CaGe3S4 (Pm)

The starting structure is a calculated one from the Open Quantum Materials Database.

rVV10: plane-wave DFT (our DFT code), gave the structure

Computing times, on virtual CPUs of a shared AMD EPYC server
Method | k-points | One run
rVV10 (our DFT code) | 6×6×2 | 26 s on 1 CPU
r2SCAN+rVV10 (our DFT code) | 6×6×2 | 28 s on 1 CPU
r2SCAN+rVV10 (VASP) | 6×6×2 | not given
RS-DDH (our DFT code) | 3×4×1 | 33 s on 1 CPU
HSE06 (our DFT code) | 3×3×1 | 36 s on 1 CPU
RS-DDH (VASP) | 3×4×1 | not given
HSE06 (VASP) | 3×3×1 | not given
One run is the wall time to compute the 8-atom cell from scratch, at fixed geometry with those k-points, plus any analysis of its bands, orbitals and charges, which differs between methods. One run of RS-DDH (our DFT code) leaves out the run for its permittivity. One run of RS-DDH (VASP) leaves out the run for its permittivity. Semilocal runs correct the energies, forces and stresses of HSE06 (our DFT code) and HSE06 (VASP) for a coarse k-mesh, and a single run's time leaves them out.

The formation energy's elemental references include the S8 molecule. The geometry comes from the rVV10 functional, which tends to make lattice constants too large, by up to about 3%. A review of the runs doubts the bulk modulus and shear modulus from r2SCAN+rVV10 (our DFT code) and r2SCAN+rVV10 (VASP), as this method may have relaxed the cell to another structure than the given one.

The crystal is monoclinic (Pm). Its primitive cell in POSCAR format:
CaGe3S4
1.0
4.0795 0 -0.0219
0 3.8901 0
-0.2432 0 11.3213
S Ca Ge
4 1 3
Direct
0.7541 0 0.7533
0.9256 0 0.2591
0.3426 0.5 0.0238
0.2626 0.5 0.5253
0.8441 0 0.0079
0.861 0 0.5084
0.3302 0.5 0.2474
0.3425 0.5 0.7461

Ca has 6 S at 2.82 to 2.90 Å; Ge has 6 S at 2.51 to 3.17 Å.

At 0 K, rVV10 finds no imaginary vibration at the zone centre.

Method | Formation energy (eV/atom) | Bulk modulus (GPa) | Shear modulus (GPa)
rVV10 | −0.888 | 45 | 24

LDA in the program Quantum ESPRESSO has no result, as its relaxation didn't settle in 14 steps. SCAN+rVV10 in the program VASP has no result, as its relaxation didn't settle in 14 steps.